Relaxed structures: W3MoO12

Biaxial strain was applied to W3MoO12 in the (001) plane. Positive strain is tensile. The atoms and the rest of the lattice relaxed, so that the only stress is the imposed one.

W3MoO12 (P4mm), -1.6% biaxial strain in the (001) plane, relaxed in PBE (VASP):
{"group": "P4mm", "cell": {"a": 5.263, "c": 8.231}, "sites": [["Mo", "1b", 0.5, 0.5, 0.4574], ["O", "1a", 0, 0, 0.2545], ["O", "1a", 0, 0, 0.7536], ["O", "1b", 0.5, 0.5, 0.2484], ["O", "1b", 0.5, 0.5, 0.7462], ["O", "4d", 0.2502, 0.2502, 0.0009], ["O", "4d", 0.2508, 0.2508, 0.4991], ["W", "1a", 0, 0, 0.0416], ["W", "1a", 0, 0, 0.5405], ["W", "1b", 0.5, 0.5, 0.9579]]}

W3MoO12 (P4mm), -0.8% biaxial strain in the (001) plane, relaxed in PBE (VASP):
{"group": "P4mm", "cell": {"a": 5.306, "c": 8.128}, "sites": [["Mo", "1b", 0.5, 0.5, 0.4609], ["O", "1a", 0, 0, 0.2541], ["O", "1a", 0, 0, 0.7535], ["O", "1b", 0.5, 0.5, 0.2486], ["O", "1b", 0.5, 0.5, 0.7466], ["O", "4d", 0.2501, 0.2501, 0.0009], ["O", "4d", 0.2507, 0.2507, 0.4991], ["W", "1a", 0, 0, 0.0378], ["W", "1a", 0, 0, 0.5369], ["W", "1b", 0.5, 0.5, 0.9615]]}

W3MoO12 (P4mm), +0.8% biaxial strain in the (001) plane, relaxed in PBE (VASP):
{"group": "P4mm", "cell": {"a": 5.391, "c": 7.977}, "sites": [["Mo", "1b", 0.5, 0.5, 0.4672], ["O", "1a", 0, 0, 0.2529], ["O", "1a", 0, 0, 0.7524], ["O", "1b", 0.5, 0.5, 0.2497], ["O", "1b", 0.5, 0.5, 0.748], ["O", "4d", 0.2501, 0.2501, 0.0009], ["O", "4d", 0.2506, 0.2506, 0.4992], ["W", "1a", 0, 0, 0.0309], ["W", "1a", 0, 0, 0.5302], ["W", "1b", 0.5, 0.5, 0.9681]]}

W3MoO12 (P4mm), +1.6% biaxial strain in the (001) plane, relaxed in PBE (VASP):
{"group": "P4mm", "cell": {"a": 5.434, "c": 7.921}, "sites": [["Mo", "1b", 0.5, 0.5, 0.4701], ["O", "1a", 0, 0, 0.2521], ["O", "1a", 0, 0, 0.7518], ["O", "1b", 0.5, 0.5, 0.2505], ["O", "1b", 0.5, 0.5, 0.7488], ["O", "4d", 0.2501, 0.2501, 0.0009], ["O", "4d", 0.2505, 0.2505, 0.4993], ["W", "1a", 0, 0, 0.0278], ["W", "1a", 0, 0, 0.5272], ["W", "1b", 0.5, 0.5, 0.9709]]}

W3MoO12 (P4mm), +1.6% biaxial strain in the (001) plane, other dimensions held, relaxed in PBE (VASP):
{"group": "P4mm", "cell": {"a": 5.434, "c": 8.047}, "sites": [["Mo", "1b", 0.5, 0.5, 0.4682], ["O", "1a", 0, 0, 0.2499], ["O", "1a", 0, 0, 0.7495], ["O", "1b", 0.5, 0.5, 0.2527], ["O", "1b", 0.5, 0.5, 0.7511], ["O", "4d", 0.2501, 0.2501, 0.0009], ["O", "4d", 0.2505, 0.2505, 0.4991], ["W", "1a", 0, 0, 0.0301], ["W", "1a", 0, 0, 0.5295], ["W", "1b", 0.5, 0.5, 0.969]]}
